Relaxed structures: Mg2MnB6

In Mg2MnB6, every Mn atom was replaced by Ti or Fe. Each began in the structure of Mg2MnB6, and the atoms and the lattice relaxed within its symmetry.

Mg2TiB6 (C2/m), held on the lattice of Mg2MnB6, relaxed in PBE (VASP):
{"group": "C2/m", "cell": {"a": 8.579, "b": 3.032, "c": 6.216, "beta": 95.22}, "sites": [["B", "4i", 0.0509, 0, 0.3837], ["B", "4i", 0.1034, 0.5, 0.271], ["B", "4i", 0.2193, 0.5, 0.0524], ["Mg", "4i", 0.169, 0.5, 0.6662], ["Ti", "2a", 0, 0, 0]]}
